Computed properties of CaPdAuP2 (I-4m2)

This crystal was built from CaPdNiP2 (I-4m2) by replacing Ni by Au.

We optimised the atoms and lattice with plane-wave r2SCAN, keeping the symmetry. For comparison we relaxed it with PBEsol.

Computing times, on virtual CPUs of a shared AMD EPYC server
Method | k-points | One run
r2SCAN | 10×10×10 | 64 s on 1 CPU
PBEsol | 10×10×10 | 41 s on 1 CPU
r2SCAN+SOC | 10×10×10 | 2.2 min on 1 CPU
HSE06 | 8×8×8 | 2.2 min on 4 CPUs
One run is the wall time to compute the 5-atom cell from scratch, at fixed geometry with those k-points, plus any analysis of its bands, orbitals and charges, which differs between methods.

The formation energy's elemental references include orthorhombic P. The plasma energy is the unscreened one, from the bands' slopes on the Fermi surface, which was sampled on a fine grid of its own, and not on the k-mesh. It is not the plasmon's energy, which is shifted by transitions between bands. Among metals that have been measured, Drude fits to optical data mostly come within 10% of such values for simple and noble metals. They are up to about 40% lower for transition metals and their compounds, and lower still for strongly correlated ones. The mean over directions is a root mean square. Spin-orbit coupling can matter with Au: in tests on metals with 5d elements, it lowered the plasma energy by 5% typically and 17% at most. The resistivity is only the part that phonons cause in a perfect, ordered crystal, by the Boltzmann equation with harmonic phonons and no thermal expansion. In tests, half of 74 compounds measured 1.1 to 2 times r2SCAN's value, or 1.2 to 2.1 times PBEsol's, in part from their defects. A quarter measured more, carbides often several times as much, and a few about a third less than was computed. Spin-orbit coupling is left out, and can matter with Au: in tests with Ta, W, Re, Ir and Pt, leaving it out put the resistivity 4 to 36% low. The mean over directions is the inverse of the mean conductivity, and is near a polycrystal's value.

The crystal is tetragonal, I-4m2 (No. 119), with a = 4.218 Å, c = 9.967 Å. Its sites are P 4e (0, 0, 0.391); Ca 2a (0, 0, 0); Au 2c (0, 1/2, 1/4); Pd 2d (1/2, 0, 1/4).

Formation energy (eV/atom): r2SCAN gives −0.688, PBEsol gives −0.685
Volume per atom (Å³): r2SCAN gives 17.74, PBEsol gives 17.31
Resistivity from phonons at 300 K (mean over directions), in μΩ cm: r2SCAN gives 54.3, PBEsol gives 33.5
Drude plasma energy (mean over directions), in eV: r2SCAN gives 4.41, PBEsol gives 4.42

It has no band gap in r2SCAN. It has none in HSE06 either.

At 0 K, r2SCAN finds no imaginary vibration in a supercell of 320 atoms.